Relaxed structures: Mg3ZrCu4

One point defect at a time was put into Mg3ZrCu4: Mg vacancy (8-fold site); Zr-on-Mg antisite (14-fold site). The perfect cell has 32 atoms. Its lattice was held, and the atoms relaxed.

A neutral Mg vacancy (8-fold site) in Mg3ZrCu4 (R-3m), 32-atom cell, relaxed in r2SCAN:
{"group": "R-3m", "cell": {"a": 8.909, "c": 21.994}, "sites": [["Cu", "6c", 0, 0, 0.1176], ["Cu", "6c", 0, 0, 0.3771], ["Cu", "18h", 0.0018, 0.5009, 0.125], ["Cu", "18h", 0.0072, 0.5036, 0.6242], ["Mg", "6c", 0, 0, 0.2517], ["Mg", "9e", 0, 0.5, 0], ["Mg", "18h", 0.0014, 0.5007, 0.7476], ["Zr", "3b", 0, 0, 0.5], ["Zr", "9d", 0, 0.5, 0.5]]}

A neutral Mg vacancy (8-fold site) in Mg3ZrCu4 (R-3m), 32-atom cell, relaxed in PBEsol:
{"group": "R-3m", "cell": {"a": 8.871, "c": 21.873}, "sites": [["Cu", "6c", 0, 0, 0.1186], ["Cu", "6c", 0, 0, 0.3772], ["Cu", "18h", 0.002, 0.501, 0.1255], ["Cu", "18h", 0.0084, 0.5042, 0.6242], ["Mg", "6c", 0, 0, 0.2512], ["Mg", "9e", 0, 0.5, 0], ["Mg", "18h", 0.0018, 0.5009, 0.7479], ["Zr", "3b", 0, 0, 0.5], ["Zr", "9d", 0, 0.5, 0.5]]}

A neutral Zr-on-Mg antisite (14-fold site) in Mg3ZrCu4 (R-3m), 32-atom cell, relaxed in r2SCAN:
{"group": "R3m", "cell": {"a": 8.909, "c": 21.994}, "sites": [["Cu", "3a", 0, 0, 0.1258], ["Cu", "3a", 0, 0, 0.3778], ["Cu", "3a", 0, 0, 0.6255], ["Cu", "3a", 0, 0, 0.8823], ["Cu", "9b", 0.0018, 0.5009, 0.3765], ["Cu", "9b", 0.004, 0.502, 0.1226], ["Cu", "9b", 0.0052, 0.5026, 0.6234], ["Cu", "9b", 0.1667, 0.3334, 0.2071], ["Mg", "3a", 0, 0, 0.0023], ["Mg", "3a", 0, 0, 0.2525], ["Mg", "9b", 0.0003, 0.5001, 0.7476], ["Mg", "9b", 0.0035, 0.5018, 0.2526], ["Mg", "9b", 0.0058, 0.5029, 0.9978], ["Zr", "3a", 0, 0, 0.5005], ["Zr", "3a", 0, 0, 0.7475], ["Zr", "9b", 0.0021, 0.501, 0.501]]}

A neutral Zr-on-Mg antisite (14-fold site) in Mg3ZrCu4 (R-3m), 32-atom cell, relaxed in PBEsol:
{"group": "R3m", "cell": {"a": 8.871, "c": 21.873}, "sites": [["Cu", "3a", 0, 0, 0.1182], ["Cu", "3a", 0, 0, 0.3743], ["Cu", "3a", 0, 0, 0.6221], ["Cu", "3a", 0, 0, 0.8735], ["Cu", "9b", 0.1668, 0.3336, 0.46], ["Cu", "9b", 0.1679, 0.3359, 0.9569], ["Cu", "9b", 0.1687, 0.3373, 0.2102], ["Cu", "9b", 0.1692, 0.3385, 0.7101], ["Mg", "3a", 0, 0, 0.7478], ["Mg", "3a", 0, 0, 0.9976], ["Mg", "9b", 0.167, 0.334, 0.5854], ["Mg", "9b", 0.1684, 0.3369, 0.0812], ["Mg", "9b", 0.1692, 0.3385, 0.3353], ["Zr", "3a", 0, 0, 0.252], ["Zr", "3a", 0, 0, 0.4995], ["Zr", "9b", 0.1678, 0.3356, 0.8324]]}
